Relaxed structures: ZnWO4

The Zn and W atoms of ZnWO4 were arranged in different patterns on the sites that they share. All patterns used one cell of 24 atoms with 8 of these sites, and the atoms and the lattice relaxed.

ZnWO4 (P2/c), relaxed in HSE06 (VASP):
{"group": "P2/c", "cell": {"a": 4.704, "b": 5.747, "c": 4.928, "beta": 90.77}, "sites": [["O", "4g", 0.2452, 0.1265, 0.0991], ["O", "4g", 0.2859, 0.3947, 0.5633], ["W", "2f", 0.5, 0.3193, 0.25], ["Zn", "2e", 0, 0.1808, 0.75]]}

ZnWO4 (Pnc2), relaxed in HSE06 (VASP):
{"group": "Pnc2", "cell": {"a": 5.029, "b": 4.653, "c": 5.727}, "sites": [["O", "4c", 0.1991, 0.7056, 0.3877], ["O", "4c", 0.3473, 0.2454, 0.1121], ["W", "2b", 0.5, 0, 0.8106], ["Zn", "2a", 0, 0, 0.1782]]}

ZnWO4 (Pnc2), relaxed in PBEsol (VASP):
{"group": "Pnc2", "cell": {"a": 5.017, "b": 4.632, "c": 5.691}, "sites": [["O", "4c", 0.1944, 0.2095, 0.3871], ["O", "4c", 0.3465, 0.7427, 0.1106], ["W", "2b", 0.5, 0, 0.3145], ["Zn", "2a", 0, 0, 0.6784]]}

ZnWO4 (Pnc2), relaxed in r2SCAN (VASP):
{"group": "Pnc2", "cell": {"a": 5.009, "b": 4.646, "c": 5.725}, "sites": [["O", "4c", 0.1965, 0.7094, 0.3878], ["O", "4c", 0.3441, 0.2442, 0.1112], ["W", "2b", 0.5, 0, 0.8112], ["Zn", "2a", 0, 0, 0.1792]]}

ZnWO4 (P1), relaxed in HSE06 (VASP):
24
Lattice="-4.7594 0.0112 -4.8623 4.8477 0.1331 -4.9467 4.7301 -5.9715 0.041" pbc="T T T"
W 0.281 -0.816 -8.621
W 2.582 -3.929 -8.517
O 3.72 -5.126 -7.765
O 3.383 -2.313 -7.635
O 1.244 -0.76 -7.105
O 1.423 -3.534 -7.001
Zn 4.947 -4.365 -6.031
W 2.436 -2.126 -5.887
O 3.308 -3.575 -5.179
O -1.402 -0.871 -5.247
O 3.628 -0.898 -5.217
O -1.383 -3.527 -5.1
O 1.131 -1.991 -4.724
O 5.999 -2.111 -4.585
O 0.847 -5.439 -4.453
O 6.078 -4.878 -4.482
Zn 2.412 -4.491 -3.552
Zn -0.264 -1.033 -3.572
O 3.696 -1.952 -2.844
O 3.753 -5.435 -2.719
O 1.464 -3.509 -2.071
O 1.276 -0.799 -2.077
W 2.456 -1.948 -1.484
Zn 4.801 -4.78 -1.343

ZnWO4 (P1), relaxed in PBEsol (VASP):
24
Lattice="-4.7248 0.0052 -4.8791 4.7892 0.116 -4.9409 4.6904 -5.8779 0.0397" pbc="T T T"
W 0.249 -0.802 -8.632
W 2.513 -3.875 -8.541
O 3.67 -5.081 -7.775
O 3.35 -2.276 -7.656
O 1.217 -0.742 -7.082
O 1.367 -3.489 -7.01
Zn 4.862 -4.441 -6.057
W 2.398 -2.093 -5.911
O -1.346 -0.812 -5.292
O 3.282 -3.554 -5.201
O 3.615 -0.868 -5.22
O -1.36 -3.49 -5.141
O 1.117 -1.97 -4.687
O 5.987 -2.106 -4.561
O 0.868 -5.313 -4.472
O 5.974 -4.862 -4.483
Zn 2.391 -4.376 -3.563
Zn -0.243 -0.992 -3.605
O 3.651 -1.964 -2.855
O 3.677 -5.362 -2.699
O 1.406 -3.474 -2.061
O 1.235 -0.75 -2.06
W 2.422 -1.927 -1.466
Zn 4.75 -4.736 -1.33

ZnWO4 (P1), relaxed in r2SCAN (VASP):
24
Lattice="-4.7404 0.0376 -4.9204 4.7794 0.0824 -4.9587 4.7341 -5.879 0.0517" pbc="T T T"
W 0.242 -0.799 -8.677
W 2.522 -3.883 -8.578
O 3.673 -5.078 -7.812
O 3.344 -2.266 -7.697
O 1.17 -0.699 -7.117
O 1.373 -3.483 -7.049
Zn 4.879 -4.553 -6.063
W 2.426 -2.114 -5.934
O -1.321 -0.774 -5.369
O 3.615 -0.863 -5.251
O 3.312 -3.558 -5.236
O -1.354 -3.459 -5.16
O 1.13 -1.989 -4.727
O 5.99 -2.12 -4.569
O 0.893 -5.276 -4.493
O 6 -4.903 -4.473
Zn -0.232 -0.967 -3.657
Zn 2.411 -4.352 -3.557
O 3.637 -1.997 -2.879
O 3.722 -5.342 -2.733
O 1.243 -0.757 -2.073
O 1.422 -3.482 -2.033
W 2.424 -1.923 -1.474
Zn 4.753 -4.746 -1.313

ZnWO4 (C2), relaxed in HSE06 (VASP):
{"group": "C2", "cell": {"a": 9.567, "b": 11.897, "c": 6.825, "beta": 133.51}, "sites": [["O", "4c", 0.0036, 0.1811, 0.815], ["O", "4c", 0.0256, 0.6896, 0.7919], ["O", "4c", 0.0373, 0.9574, 0.8213], ["O", "4c", 0.0653, 0.4249, 0.8186], ["O", "4c", 0.1866, 0.8296, 0.6428], ["O", "4c", 0.1972, 0.0625, 0.6515], ["O", "4c", 0.2236, 0.2938, 0.6676], ["O", "4c", 0.2366, 0.5802, 0.6872], ["W", "2a", 0, 0.0552, 0], ["W", "2b", 0, 0.9725, 0.5], ["W", "4c", 0.2194, 0.719, 0.4905], ["Zn", "2a", 0, 0.4745, 0], ["Zn", "2b", 0, 0.4692, 0.5], ["Zn", "4c", 0.2164, 0.2878, 0.9521]]}

ZnWO4 (C2), relaxed in PBEsol (VASP):
{"group": "C2", "cell": {"a": 9.45, "b": 11.622, "c": 6.827, "beta": 132.98}, "sites": [["O", "4c", 0.0088, 0.1823, 0.819], ["O", "4c", 0.0299, 0.6911, 0.8026], ["O", "4c", 0.0414, 0.9544, 0.8214], ["O", "4c", 0.0671, 0.4278, 0.8225], ["O", "4c", 0.1871, 0.8272, 0.6418], ["O", "4c", 0.2003, 0.0653, 0.6452], ["O", "4c", 0.2156, 0.2986, 0.663], ["O", "4c", 0.2334, 0.5763, 0.6835], ["W", "2a", 0, 0.0566, 0], ["W", "2b", 0, 0.9692, 0.5], ["W", "4c", 0.2206, 0.7142, 0.483], ["Zn", "2a", 0, 0.4803, 0], ["Zn", "2b", 0, 0.4618, 0.5], ["Zn", "4c", 0.2253, 0.2904, 0.9652]]}

ZnWO4 (C2), relaxed in r2SCAN (VASP):
{"group": "C2", "cell": {"a": 9.481, "b": 11.697, "c": 6.825, "beta": 133.13}, "sites": [["O", "4c", 0.0088, 0.181, 0.8181], ["O", "4c", 0.0279, 0.6897, 0.8011], ["O", "4c", 0.0398, 0.9532, 0.8208], ["O", "4c", 0.0638, 0.427, 0.8199], ["O", "4c", 0.1877, 0.8271, 0.644], ["O", "4c", 0.2005, 0.0643, 0.6498], ["O", "4c", 0.2175, 0.2979, 0.665], ["O", "4c", 0.2344, 0.5773, 0.6848], ["W", "2a", 0, 0.0556, 0], ["W", "2b", 0, 0.9704, 0.5], ["W", "4c", 0.2206, 0.7162, 0.4846], ["Zn", "2a", 0, 0.484, 0], ["Zn", "2b", 0, 0.4638, 0.5], ["Zn", "4c", 0.2231, 0.291, 0.9632]]}
